Relaxed structures: BaCaZr2O6

The crystal structure of BaCaZr2O6 was changed from Imm2 to P4/mmm or Cmmm. The composition was held, and the atoms and the lattice relaxed within each structure's symmetry.

BaCaZr2O6 (Imm2), relaxed in PBE (VASP):
{"group": "Imm2", "cell": {"a": 5.908, "b": 8.227, "c": 5.855}, "sites": [["Ba", "2a", 0, 0, 0.4977], ["Ca", "2b", 0, 0.5, 0.5264], ["O", "2a", 0, 0, 0.9402], ["O", "2b", 0, 0.5, 0.107], ["O", "8e", 0.2339, 0.2958, 0.7313], ["Zr", "4d", 0, 0.2505, 0.0018]]}

BaCaZr2O6 (Imm2), relaxed in r2SCAN+D3(BJ) (our DFT code):
{"group": "Imm2", "cell": {"a": 5.855, "b": 8.15, "c": 5.808}, "sites": [["Ba", "2a", 0, 0, 0.4979], ["Ca", "2b", 0, 0.5, 0.5255], ["O", "2a", 0, 0, 0.9412], ["O", "2b", 0, 0.5, 0.109], ["O", "8e", 0.2331, 0.296, 0.7307], ["Zr", "4d", 0, 0.2507, 0.0018]]}

BaCaZr2O6 (P4/mmm), unstable to distortion according to a learned potential, relaxed in PBE (VASP):
{"group": "P4/mmm", "cell": {"a": 4.183, "c": 8.362}, "sites": [["Ba", "1c", 0.5, 0.5, 0], ["Ca", "1d", 0.5, 0.5, 0.5], ["O", "1a", 0, 0, 0], ["O", "1b", 0, 0, 0.5], ["O", "4i", 0, 0.5, 0.2602], ["Zr", "2g", 0, 0, 0.2554]]}

BaCaZr2O6 (P4/mmm), unstable to distortion according to a learned potential, relaxed in r2SCAN+D3(BJ) (our DFT code):
{"group": "P4/mmm", "cell": {"a": 4.147, "c": 8.29}, "sites": [["Ba", "1c", 0.5, 0.5, 0], ["Ca", "1d", 0.5, 0.5, 0.5], ["O", "1a", 0, 0, 0], ["O", "1b", 0, 0, 0.5], ["O", "4i", 0, 0.5, 0.261], ["Zr", "2g", 0, 0, 0.2555]]}

BaCaZr2O6 (Cmmm), unstable to distortion according to a learned potential, relaxed in PBE (VASP):
{"group": "Cmmm", "cell": {"a": 8.208, "b": 8.336, "c": 4.207}, "sites": [["Ba", "2c", 0, 0.5, 0.5], ["Ca", "2d", 0, 0, 0.5], ["O", "4f", 0.25, 0.25, 0.5], ["O", "4g", 0.1938, 0, 0], ["O", "4i", 0, 0.2966, 0], ["Zr", "4e", 0.25, 0.25, 0]]}

BaCaZr2O6 (Cmmm), unstable to distortion according to a learned potential, relaxed in r2SCAN+D3(BJ) (our DFT code):
{"group": "Cmmm", "cell": {"a": 8.131, "b": 8.261, "c": 4.176}, "sites": [["Ba", "2c", 0, 0.5, 0.5], ["Ca", "2d", 0, 0, 0.5], ["O", "4f", 0.25, 0.25, 0.5], ["O", "4g", 0.1928, 0, 0], ["O", "4i", 0, 0.2968, 0], ["Zr", "4e", 0.25, 0.25, 0]]}
